Relaxed structures: In2AlN3

Films of In2AlN3 with (10-10) faces were cut to different thicknesses. Each has the bulk's composition, and bare surfaces. Indices refer to the conventional cell of the ordered crystal (P-3m1). The in-plane lattice was held at the bulk's, and all atoms relaxed.

In2AlN3 (P-3m1), relaxed in r2SCAN+D3(BJ):
{"group": "P-3m1", "cell": {"a": 3.137, "c": 7.772}, "sites": [["Al", "1a", 0, 0, 0], ["In", "2d", "1/3", "2/3", 0.6766], ["N", "1b", 0, 0, 0.5], ["N", "2d", "1/3", "2/3", 0.1411]]}

The (10-10) surface of In2AlN3 (P-3m1), 5.4 Å film, relaxed in r2SCAN:
12
Lattice="3.148 0 0 0 7.799 0 0 0 17.5412" pbc="T T F"
In 0 5.347 6.465
N 0 0.933 6.818
N 1.574 4.142 7.491
Al 1.574 0.178 7.584
In 0 2.654 8.038
N 0 6.792 8.137
N 1.574 1.007 9.404
In 1.574 5.146 9.503
N 0 3.657 10.05
Al 0 7.621 9.957
N 1.574 6.866 10.723
In 1.574 2.452 11.076

The (10-10) surface of In2AlN3 (P-3m1), 5.4 Å film, relaxed in PBEsol:
12
Lattice="3.1461 0 0 0 7.7905 0 0 0 17.5412" pbc="T T F"
In 0 5.348 6.487
N 0 0.93 6.805
N 1.573 4.14 7.503
Al 1.573 0.172 7.575
In 0 2.641 8.034
N 0 6.784 8.144
N 1.573 1.007 9.398
In 1.573 5.149 9.507
N 0 3.65 10.038
Al 0 7.618 9.967
N 1.573 6.86 10.736
In 1.573 2.443 11.054

The (10-10) surface of In2AlN3 (P-3m1), 5.4 Å film, relaxed in r2SCAN+D3(BJ):
12
Lattice="3.1367 0 0 0 7.7724 0 0 0 17.5412" pbc="T T F"
In 0 5.322 6.464
N 0 0.918 6.812
N 1.568 4.119 7.49
Al 1.568 0.168 7.581
In 0 2.634 8.044
N 0 6.757 8.147
N 1.568 1.015 9.394
In 1.568 5.139 9.497
Al 0 7.605 9.96
N 0 3.653 10.051
N 1.568 6.854 10.729
In 1.568 2.451 11.078

The (10-10) surface of In2AlN3 (P-3m1), 8.2 Å film, relaxed in r2SCAN:
18
Lattice="3.148 0 0 0 7.799 0 0 0 20.2659" pbc="T T F"
In 0 5.335 6.442
N 0 0.776 6.829
N 1.574 4.062 7.357
Al 1.574 0.133 7.65
In 0 2.577 8.013
N 0 6.672 8.319
N 1.574 1.105 9.325
In 1.574 5.242 9.289
Al 0 0 10.133
N 0 3.9 10.133
N 1.574 6.694 10.941
In 1.574 2.557 10.977
N 0 1.127 11.947
In 0 5.222 12.253
Al 1.574 7.666 12.616
N 1.574 3.737 12.909
N 0 7.023 13.437
In 0 2.464 13.824

The (10-10) surface of In2AlN3 (P-3m1), 8.2 Å film, relaxed in PBEsol:
18
Lattice="3.1461 0 0 0 7.7905 0 0 0 20.2659" pbc="T T F"
In 0 5.354 6.459
N 0 0.781 6.823
N 1.573 4.069 7.361
Al 1.573 0.13 7.645
In 0 2.577 8.01
N 0 6.674 8.323
N 1.573 1.103 9.329
In 1.573 5.236 9.293
Al 0 0 10.133
N 0 3.895 10.133
N 1.573 6.687 10.937
In 1.573 2.554 10.973
N 0 1.116 11.942
In 0 5.213 12.256
Al 1.573 7.661 12.621
N 1.573 3.721 12.905
N 0 7.009 13.443
In 0 2.436 13.807

The (10-10) surface of In2AlN3 (P-3m1), 8.2 Å film, relaxed in r2SCAN+D3(BJ):
18
Lattice="3.1367 0 0 0 7.7724 0 0 0 20.2659" pbc="T T F"
In 0 5.315 6.442
N 0 0.768 6.828
N 1.568 4.044 7.36
Al 1.568 0.126 7.652
In 0 2.563 8.021
N 0 6.648 8.323
N 1.568 1.103 9.324
In 1.568 5.223 9.288
Al 0 0 10.133
N 0 3.886 10.133
N 1.568 6.669 10.942
In 1.568 2.55 10.978
N 0 1.124 11.943
In 0 5.21 12.245
Al 1.568 7.647 12.614
N 1.568 3.728 12.906
N 0 7.004 13.438
In 0 2.457 13.824

The (10-10) surface of In2AlN3 (P-3m1), 10.9 Å film, relaxed in r2SCAN:
24
Lattice="3.148 0 0 0 7.799 0 0 0 22.9907" pbc="T T F"
In 0 5.352 6.391
N 0 0.77 6.865
N 1.574 4.065 7.314
Al 1.574 0.137 7.693
In 0 2.6 8.003
N 0 6.676 8.332
In 1.574 5.249 9.227
N 1.574 1.09 9.358
N 0 3.89 10.077
Al 0 0.054 10.206
In 1.574 2.539 10.99
N 1.574 6.679 11.023
N 0 1.12 11.968
In 0 5.26 12
Al 1.574 7.745 12.784
N 1.574 3.909 12.914
N 0 6.709 13.633
In 0 2.55 13.763
N 1.574 1.123 14.658
In 1.574 5.199 14.988
Al 0 7.662 15.298
N 0 3.734 15.676
N 1.574 7.029 16.125
In 1.574 2.447 16.6

The (10-10) surface of In2AlN3 (P-3m1), 10.9 Å film, relaxed in PBEsol:
24
Lattice="3.1461 0 0 0 7.7905 0 0 0 22.9907" pbc="T T F"
In 0 5.382 6.422
N 0 0.773 6.863
N 1.573 4.076 7.312
Al 1.573 0.133 7.691
In 0 2.601 7.995
N 0 6.675 8.357
In 1.573 5.239 9.235
N 1.573 1.09 9.361
N 0 3.877 10.074
Al 0 0.048 10.199
In 1.573 2.532 10.989
N 1.573 6.674 11.022
N 0 1.117 11.968
In 0 5.258 12.001
Al 1.573 7.742 12.792
N 1.573 3.913 12.917
N 0 6.701 13.63
In 0 2.551 13.755
N 1.573 1.115 14.634
In 1.573 5.189 14.995
Al 0 7.658 15.299
N 0 3.714 15.679
N 1.573 7.018 16.128
In 1.573 2.408 16.569

The (10-10) surface of In2AlN3 (P-3m1), 10.9 Å film, relaxed in r2SCAN+D3(BJ):
24
Lattice="3.1367 0 0 0 7.7724 0 0 0 22.9907" pbc="T T F"
In 0 5.319 6.393
N 0 0.755 6.864
N 1.568 4.039 7.326
Al 1.568 0.125 7.696
In 0 2.576 8.023
N 0 6.653 8.339
In 1.568 5.225 9.231
N 1.568 1.092 9.356
N 0 3.876 10.084
Al 0 0.049 10.208
In 1.568 2.529 10.997
N 1.568 6.658 11.021
N 0 1.114 11.969
In 0 5.243 11.994
Al 1.568 7.723 12.783
N 1.568 3.896 12.906
N 0 6.68 13.634
In 0 2.547 13.76
N 1.568 1.12 14.652
In 1.568 5.197 14.968
Al 0 7.647 15.295
N 0 3.733 15.665
N 1.568 7.017 16.127
In 1.568 2.453 16.597

The (10-10) surface of In2AlN3 (P-3m1), 13.6 Å film, relaxed in r2SCAN:
30
Lattice="3.148 0 0 0 7.799 0 0 0 25.7154" pbc="T T F"
In 0 5.369 6.374
N 0 0.779 6.878
N 1.574 4.08 7.289
Al 1.574 0.151 7.712
In 0 2.621 7.991
N 0 6.683 8.336
In 1.574 5.258 9.208
N 1.574 1.086 9.378
N 0 3.892 10.044
Al 0 0.071 10.235
In 1.574 2.546 10.984
N 1.574 6.682 11.055
N 0 1.111 11.984
In 0 5.279 11.952
Al 1.574 0 12.858
N 1.574 3.9 12.858
N 0 6.688 13.731
In 0 2.52 13.763
N 1.574 1.117 14.661
In 1.574 5.253 14.731
Al 0 7.728 15.481
N 0 3.907 15.671
N 1.574 6.713 16.337
In 1.574 2.541 16.507
N 0 1.116 17.379
In 0 5.178 17.724
Al 1.574 7.648 18.003
N 1.574 3.719 18.427
N 0 7.02 18.837
In 0 2.43 19.341

The (10-10) surface of In2AlN3 (P-3m1), 13.6 Å film, relaxed in PBEsol:
30
Lattice="3.1461 0 0 0 7.7905 0 0 0 25.7154" pbc="T T F"
In 0 5.413 6.42
N 0 0.783 6.882
N 1.573 4.098 7.281
Al 1.573 0.145 7.716
In 0 2.624 7.983
N 0 6.682 8.38
In 1.573 5.247 9.221
N 1.573 1.09 9.38
N 0 3.875 10.041
Al 0 0.064 10.223
In 1.573 2.538 10.986
N 1.573 6.678 11.059
N 0 1.107 11.985
In 0 5.274 11.955
Al 1.573 0 12.858
N 1.573 3.895 12.858
N 0 6.684 13.73
In 0 2.516 13.761
N 1.573 1.112 14.657
In 1.573 5.253 14.729
Al 0 7.727 15.492
N 0 3.915 15.675
N 1.573 6.701 16.335
In 1.573 2.544 16.494
N 0 1.109 17.335
In 0 5.166 17.733
Al 1.573 7.645 17.999
N 1.573 3.693 18.434
N 0 7.007 18.833
In 0 2.378 19.296

The (10-10) surface of In2AlN3 (P-3m1), 13.6 Å film, relaxed in r2SCAN+D3(BJ):
30
Lattice="3.1367 0 0 0 7.7724 0 0 0 25.7154" pbc="T T F"
In 0 5.306 6.363
N 0 0.753 6.873
N 1.568 4.037 7.315
Al 1.568 0.133 7.71
In 0 2.582 8.028
N 0 6.659 8.321
In 1.568 5.232 9.212
N 1.568 1.085 9.377
N 0 3.88 10.06
Al 0 0.066 10.243
In 1.568 2.535 10.996
N 1.568 6.661 11.05
N 0 1.106 11.989
In 0 5.258 11.95
Al 1.568 0 12.858
N 1.568 3.886 12.858
N 0 6.667 13.727
In 0 2.514 13.765
N 1.568 1.111 14.665
In 1.568 5.237 14.719
Al 0 7.707 15.472
N 0 3.892 15.655
N 1.568 6.687 16.338
In 1.568 2.541 16.503
N 0 1.113 17.394
In 0 5.19 17.688
Al 1.568 7.639 18.005
N 1.568 3.735 18.4
N 0 7.019 18.842
In 0 2.466 19.352
